Ta2NiIrP2 (P21/m)

This crystal was built from TaRuP (Pnma) by replacing Ru by Ir, then making a 4 + 4 superlattice of Ir and Ni (100) planes.

How was it computed?
VASP relaxed the cell in r2SCAN, with PBE PAW potentials (P, Ni, Ta_pv, Ir), a 450 eV cutoff, Gaussian smearing of 0.1 eV. A copy was also relaxed with PBEsol (VASP) and the machine-learned potential MACE-MPA-0.

Computing times, on virtual CPUs of a shared Intel Xeon server
Method | k-points | One run
r2SCAN (VASP) | 8×4×3 | 5.9 min on 16 CPUs
PBEsol (VASP) | 8×4×3 | 6.7 min on 8 CPUs
MACE-MPA-0 | n/a | under 1 s on 1 CPU
One run is the wall time to compute the 24-atom cell from scratch, at fixed geometry with those k-points, plus any analysis of its bands, orbitals and charges, which differs between methods.

The properties listed below are for a state with no moment on Ni. The formation energy's elemental references include orthorhombic P. The density of states is a broadened average over interpolated bands, and can be 20% or more from the value at the Fermi level itself.

What does the calculation predict?
Property | r2SCAN | PBEsol | MACE-MPA-0
Formation energy (eV/atom) | −0.724 | −0.766 | −0.707
Volume per atom (Å³) | 13.63 | 13.46 | 13.78
Bulk modulus (GPa) | n/a | n/a | 268
Density of states within 0.4 eV of E_F (states/eV per atom) | 0.41 | 0.48 | n/a

It has no band gap in r2SCAN, and the states at the Fermi level are mainly Ta d and Ni d.

What is known of its stability?
At 0 K, MACE-MPA-0 finds no imaginary vibration in a supercell of 48 atoms.

Where are the atoms?
data_Ta2NiIrP2
_symmetry_space_group_name_H-M 'P21/m'
_symmetry_Int_Tables_number 11
_cell_length_a 7.126
_cell_length_b 3.664
_cell_length_c 12.53
_cell_angle_alpha 90
_cell_angle_beta 90.18
_cell_angle_gamma 90
loop_
_atom_site_label
_atom_site_fract_x
_atom_site_fract_y
_atom_site_fract_z
P1 0.625 0.25 0.6059
P2 0.6212 0.25 0.1262
P3 0.8776 0.25 0.3667
P4 0.133 0.75 0.1445
Ni1 0.0741 0.75 0.3294
Ir1 0.9312 0.25 0.1754
Ni2 0.5689 0.25 0.4309
Ir2 0.4423 0.75 0.0766
Ta1 0.3336 0.25 0.7217
Ta2 0.3366 0.25 0.2492
Ta3 0.1653 0.25 0.4883
Ta4 0.1597 0.25 0.9885